Relaxed structures: Hf3Zr3GaSb2

In Hf3Zr3GaSb2, a fraction x of the Zr atoms was replaced by Mn. Every composition used one cell of 9 atoms with 3 of these sites, and the atoms and the lattice relaxed.

Hf3Zr3GaSb2 (P-62m), relaxed in PBEsol (our DFT code):
{"group": "P-62m", "cell": {"a": 7.506, "c": 3.86}, "sites": [["Ga", "1b", 0, 0, 0.5], ["Hf", "3f", 0, 0.2435, 0], ["Sb", "2c", "1/3", "2/3", 0], ["Zr", "3g", 0, 0.5975, 0.5]]}

Hf3Zr3GaSb2 (P-62m), relaxed in vdW-DF2 (VASP):
{"group": "P-62m", "cell": {"a": 7.72, "c": 4.021}, "sites": [["Ga", "1b", 0, 0, 0.5], ["Hf", "3f", 0, 0.2405, 0], ["Sb", "2c", "1/3", "2/3", 0], ["Zr", "3g", 0, 0.6004, 0.5]]}

Hf3Zr3GaSb2 (P-62m), relaxed in HSE06 (our DFT code):
{"group": "P-62m", "cell": {"a": 7.54, "c": 3.92}, "sites": [["Ga", "1b", 0, 0, 0.5], ["Hf", "3f", 0, 0.2423, 0], ["Sb", "2c", "1/3", "2/3", 0], ["Zr", "3g", 0, 0.597, 0.5]]}

Hf3Zr3GaSb2 (P-62m), relaxed in HISS (our DFT code):
{"group": "P-62m", "cell": {"a": 7.515, "c": 3.925}, "sites": [["Ga", "1b", 0, 0, 0.5], ["Hf", "3f", 0, 0.2416, 0], ["Sb", "2c", "1/3", "2/3", 0], ["Zr", "3g", 0, 0.597, 0.5]]}

Hf3Zr2MnGaSb2 (Amm2), spin-polarized, relaxed in vdW-DF2 (VASP):
{"group": "Amm2", "cell": {"a": 4.034, "b": 13.423, "c": 7.591}, "sites": [["Ga", "2b", 0.5, 0, 0.9983], ["Hf", "2a", 0, 0, 0.2395], ["Hf", "4d", 0, 0.1194, 0.8765], ["Mn", "2b", 0.5, 0, 0.6275], ["Sb", "4d", 0, 0.1654, 0.4973], ["Zr", "4e", 0.5, 0.1973, 0.1935]]}

Hf3Zr2MnGaSb2 (Amm2), spin-polarized, relaxed in r2SCAN (our DFT code):
{"group": "Amm2", "cell": {"a": 3.935, "b": 13.173, "c": 7.413}, "sites": [["Ga", "2b", 0.5, 0, 0.9978], ["Hf", "2a", 0, 0, 0.2426], ["Hf", "4d", 0, 0.1199, 0.8769], ["Mn", "2b", 0.5, 0, 0.6079], ["Sb", "4d", 0, 0.1672, 0.4999], ["Zr", "4e", 0.5, 0.1969, 0.1991]]}

Hf3Zr2MnGaSb2 (Amm2), spin-polarized, relaxed in HSE06 (our DFT code):
{"group": "Amm2", "cell": {"a": 3.966, "b": 13.223, "c": 7.379}, "sites": [["Ga", "2b", 0.5, 0, 0.9996], ["Hf", "2a", 0, 0, 0.2428], ["Hf", "4d", 0, 0.1196, 0.8782], ["Mn", "2b", 0.5, 0, 0.6008], ["Sb", "4d", 0, 0.1695, 0.4998], ["Zr", "4e", 0.5, 0.1962, 0.2004]]}

Hf3Zr2MnGaSb2 (Amm2), spin-polarized, relaxed in HISS (our DFT code):
{"group": "Amm2", "cell": {"a": 3.975, "b": 13.214, "c": 7.353}, "sites": [["Ga", "2b", 0.5, 0, 0.0004], ["Hf", "2a", 0, 0, 0.2425], ["Hf", "4d", 0, 0.1191, 0.8788], ["Mn", "2b", 0.5, 0, 0.5989], ["Sb", "4d", 0, 0.1703, 0.4997], ["Zr", "4e", 0.5, 0.1961, 0.2006]]}

Hf3ZrMn2GaSb2 (Amm2), spin-polarized, not the ground state, relaxed in r2SCAN (our DFT code):
{"group": "Amm2", "cell": {"a": 3.943, "b": 12.668, "c": 7.56}, "sites": [["Ga", "2b", 0.5, 0, 0.9997], ["Hf", "2a", 0, 0, 0.2396], ["Hf", "4d", 0, 0.123, 0.8801], ["Mn", "4e", 0.5, 0.1905, 0.1939], ["Sb", "4d", 0, 0.1668, 0.5012], ["Zr", "2b", 0.5, 0, 0.6104]]}

Hf3ZrMn2GaSb2 (Amm2), spin-polarized, not the ground state, relaxed in HSE06 (our DFT code):
{"group": "Amm2", "cell": {"a": 4.01, "b": 12.611, "c": 7.622}, "sites": [["Ga", "2b", 0.5, 0, 0.999], ["Hf", "2a", 0, 0, 0.2365], ["Hf", "4d", 0, 0.1222, 0.8798], ["Mn", "4e", 0.5, 0.1956, 0.1946], ["Sb", "4d", 0, 0.164, 0.501], ["Zr", "2b", 0.5, 0, 0.6138]]}

Hf3ZrMn2GaSb2 (Amm2), spin-polarized, not the ground state, relaxed in HISS (our DFT code) (doubtful: it relaxed to a cell whose proportions differ from the given one's by over 8%):
{"group": "Amm2", "cell": {"a": 4.051, "b": 12.559, "c": 7.609}, "sites": [["Ga", "2b", 0.5, 0, 0.9986], ["Hf", "2a", 0, 0, 0.234], ["Hf", "4d", 0, 0.1211, 0.8807], ["Mn", "4e", 0.5, 0.1958, 0.1951], ["Sb", "4d", 0, 0.1631, 0.5007], ["Zr", "2b", 0.5, 0, 0.6143]]}
